Relaxed structures: ZrTiSe4

Superlattices of ZrTiSe4 and ZrTiS4 were built with (100) interfaces. Each has n planes of Se and then n of S, and n was varied. Indices refer to the conventional cell of the ordered crystal (C2/m). On the hexagonal axes of the simpler crystal in which Ti and Zr aren't told apart, (100) is of the type {0001}. Each stands free: its atoms and lattice relaxed, so the two kinds of layer share one in-plane lattice. The two pure crystals are given unstrained, in the same structure.

ZrTiSe4 (C2/m), relaxed in r2SCAN+D3(BJ) (our DFT code):
{"group": "C2/m", "cell": {"a": 13.745, "b": 3.67, "c": 6.359, "beta": 117.39}, "sites": [["Se", "4i", 0.1246, 0, 0.7787], ["Se", "4i", 0.1279, 0.5, 0.3062], ["Ti", "2d", 0, 0.5, 0.5], ["Zr", "2a", 0, 0, 0]]}

ZrTiSe4 (C2/m), relaxed in rVV10 (our DFT code):
{"group": "C2/m", "cell": {"a": 13.806, "b": 3.708, "c": 6.424, "beta": 117.54}, "sites": [["Se", "4i", 0.1268, 0, 0.7813], ["Se", "4i", 0.1302, 0.5, 0.3079], ["Ti", "2d", 0, 0.5, 0.5], ["Zr", "2a", 0, 0, 0]]}

ZrTiSe4 (C2/m), relaxed in HSE06+D3(BJ) (our DFT code):
{"group": "C2/m", "cell": {"a": 13.28, "b": 3.607, "c": 6.251, "beta": 117.87}, "sites": [["Se", "4i", 0.1302, 0, 0.7837], ["Se", "4i", 0.1334, 0.5, 0.3122], ["Ti", "2d", 0, 0.5, 0.5], ["Zr", "2a", 0, 0, 0]]}

ZrTiSe4 (C2/m), relaxed in LDA (CP2K):
{"group": "C2/m", "cell": {"a": 13.349, "b": 3.579, "c": 6.208, "beta": 117.4}, "sites": [["Se", "4i", 0.1295, 0, 0.7831], ["Se", "4i", 0.1333, 0.5, 0.3112], ["Ti", "2d", 0, 0.5, 0.5], ["Zr", "2a", 0, 0, 0]]}

ZrTiSe2S2 (Cm), 1 + 1 superlattice, relaxed in r2SCAN+D3(BJ) (our DFT code):
{"group": "Cm", "cell": {"a": 13.419, "b": 3.607, "c": 6.248, "beta": 117.58}, "sites": [["S", "2a", 0.3766, 0, 0.6946], ["S", "2a", 0.3818, 0.5, 0.2314], ["Se", "2a", 0.127, 0, 0.7844], ["Se", "2a", 0.1284, 0.5, 0.3042], ["Ti", "2a", 0.4958, 0, 0.4949], ["Zr", "2a", 0.4904, 0.5, 0.9906]]}

ZrTiSe2S2 (Cm), 1 + 1 superlattice, relaxed in rVV10 (our DFT code):
{"group": "Cm", "cell": {"a": 13.483, "b": 3.644, "c": 6.31, "beta": 117.74}, "sites": [["S", "2a", 0.3752, 0, 0.6939], ["S", "2a", 0.3805, 0.5, 0.2296], ["Se", "2a", 0.1292, 0, 0.7869], ["Se", "2a", 0.1305, 0.5, 0.3062], ["Ti", "2a", 0.4947, 0, 0.4936], ["Zr", "2a", 0.4899, 0.5, 0.9898]]}

ZrTiSe2S2 (Cm), 1 + 1 superlattice, relaxed in HSE06+D3(BJ) (our DFT code):
{"group": "Cm", "cell": {"a": 12.987, "b": 3.551, "c": 6.153, "beta": 118.08}, "sites": [["S", "2a", 0.3715, 0, 0.6883], ["S", "2a", 0.3767, 0.5, 0.2272], ["Se", "2a", 0.1321, 0, 0.789], ["Se", "2a", 0.1334, 0.5, 0.3091], ["Ti", "2a", 0.4961, 0, 0.4955], ["Zr", "2a", 0.4902, 0.5, 0.9908]]}

ZrTiSe2S2 (Cm), 1 + 1 superlattice, relaxed in LDA (CP2K):
{"group": "Cm", "cell": {"a": 13.033, "b": 3.515, "c": 6.095, "beta": 117.65}, "sites": [["S", "2a", 0.1231, 0, 0.7735], ["S", "2a", 0.1284, 0.5, 0.3104], ["Se", "2a", 0.3658, 0, 0.6899], ["Se", "2a", 0.3681, 0.5, 0.2117], ["Ti", "2a", 0.0057, 0.5, 0.5057], ["Zr", "2a", 0.009, 0, 0.0088]]}

ZrTiSe2S2 (P21/m), 2 + 2 superlattice, relaxed in rVV10 (our DFT code):
{"group": "P2_1/m", "cell": {"a": 6.311, "b": 3.646, "c": 11.931, "beta": 90.21}, "sites": [["S", "2e", 0.1001, 0.75, 0.875], ["S", "2e", 0.4303, 0.75, 0.1199], ["Se", "2e", 0.0737, 0.75, 0.375], ["Se", "2e", 0.4084, 0.75, 0.6264], ["Ti", "2e", 0.2495, 0.25, 0.7602], ["Zr", "2e", 0.249, 0.25, 0.2339]]}

ZrTiSe2S2 (P21/m), 2 + 2 superlattice, relaxed in HSE06+D3(BJ) (our DFT code):
{"group": "P2_1/m", "cell": {"a": 6.156, "b": 3.552, "c": 11.456, "beta": 90.2}, "sites": [["S", "2e", 0.1009, 0.75, 0.8779], ["S", "2e", 0.4325, 0.75, 0.1172], ["Se", "2e", 0.0735, 0.75, 0.3789], ["Se", "2e", 0.4072, 0.75, 0.6225], ["Ti", "2e", 0.25, 0.25, 0.7582], ["Zr", "2e", 0.2486, 0.25, 0.2355]]}

ZrTiSe2S2 (P21/m), 2 + 2 superlattice, relaxed in LDA (CP2K):
{"group": "P2_1/m", "cell": {"a": 6.094, "b": 3.516, "c": 11.539, "beta": 90.31}, "sites": [["S", "2e", 0.101, 0.75, 0.8791], ["S", "2e", 0.4306, 0.75, 0.1156], ["Se", "2e", 0.0734, 0.75, 0.3784], ["Se", "2e", 0.407, 0.75, 0.6239], ["Ti", "2e", 0.251, 0.25, 0.7613], ["Zr", "2e", 0.2484, 0.25, 0.2347]]}

ZrTiS4 (C2/m), relaxed in r2SCAN+D3(BJ) (our DFT code):
{"group": "C2/m", "cell": {"a": 13.055, "b": 3.544, "c": 6.141, "beta": 117.86}, "sites": [["S", "4i", 0.1215, 0, 0.7745], ["S", "4i", 0.1247, 0.5, 0.3043], ["Ti", "2d", 0, 0.5, 0.5], ["Zr", "2a", 0, 0, 0]]}

ZrTiS4 (C2/m), relaxed in rVV10 (our DFT code):
{"group": "C2/m", "cell": {"a": 13.093, "b": 3.58, "c": 6.2, "beta": 118.07}, "sites": [["S", "4i", 0.123, 0, 0.7764], ["S", "4i", 0.1261, 0.5, 0.3054], ["Ti", "2d", 0, 0.5, 0.5], ["Zr", "2a", 0, 0, 0]]}

ZrTiS4 (C2/m), relaxed in HSE06+D3(BJ) (our DFT code):
{"group": "C2/m", "cell": {"a": 12.671, "b": 3.494, "c": 6.056, "beta": 118.35}, "sites": [["S", "4i", 0.126, 0, 0.7785], ["S", "4i", 0.1292, 0.5, 0.3095], ["Ti", "2d", 0, 0.5, 0.5], ["Zr", "2a", 0, 0, 0]]}

ZrTiS4 (C2/m), relaxed in LDA (CP2K):
{"group": "C2/m", "cell": {"a": 12.569, "b": 3.458, "c": 5.995, "beta": 118.17}, "sites": [["S", "4i", 0.1274, 0, 0.7798], ["S", "4i", 0.131, 0.5, 0.3105], ["Ti", "2d", 0, 0.5, 0.5], ["Zr", "2a", 0, 0, 0]]}
